Ce3CrN (Pm-3m)

Ce3CrN was derived from Ce3AlN (Pm-3m) by replacing Al by Cr.

The geometry is from PBEsol (our DFT code, 420 eV cutoff) under symmetry constraints. Values from the machine-learned potential MACE-MPA-0 and r2SCAN (our DFT code) follow a separate relaxation.

Computing times, on virtual CPUs of a shared Intel Xeon server
Method | k-points | One run
PBEsol (our DFT code) | 8×8×8 | 1.7 min on 1 CPU
r2SCAN (our DFT code) | 8×8×8 | 94 s on 2 CPUs
MACE-MPA-0 | n/a | under 1 s on 1 CPU
One run is the wall time to compute the 5-atom cell from scratch, at fixed geometry with those k-points, plus any analysis of its bands, orbitals and charges, which differs between methods.

The density of states is a broadened average over interpolated bands, and can be 20% or more from the value at the Fermi level itself. Bulk Ce3CrN was computed with parallel spins. At its relaxed geometry under PBEsol, the lower of two antiparallel starts ends about 60 meV per magnetic atom higher, and no other order was tried.

Property | Method and value
Formation energy (eV/atom) | PBEsol gives −0.239, MACE-MPA-0 gives −0.354
Spin moment per atom (μB) | PBEsol gives 0.41, r2SCAN gives 1.34
Volume per atom (Å³) | PBEsol gives 21.63, MACE-MPA-0 gives 23.24
Bulk modulus (GPa) | PBEsol gives 74, MACE-MPA-0 gives 66
Density of states at E_F (states/eV per atom) | PBEsol gives 2.38, r2SCAN gives 1.29

It has no band gap in PBEsol, and the states at the Fermi level are mainly Ce f and Ce d. In VASP, PBEsol gives a volume per atom of 20.53 Å³ and a density of states at E_F of 2.15 states/eV per atom. The hybrid HSE06 in our DFT code has no result, as its electronic state failed the program's own checks. The hybrid HSE06 in the program VASP has no result, as it failed a test of convergence.

At 0 K, PBEsol finds no imaginary vibration at the zone centre.

The crystal is cubic (Pm-3m). Its primitive cell in fractional coordinates:
a, b, c = 4.764, 4.764, 4.764 Å; α, β, γ = 90°, 90°, 90°
N 0.5 0.5 0.5
Cr 0 0 0
Ce 0 0.5 0.5
Ce 0.5 0 0.5
Ce 0.5 0.5 0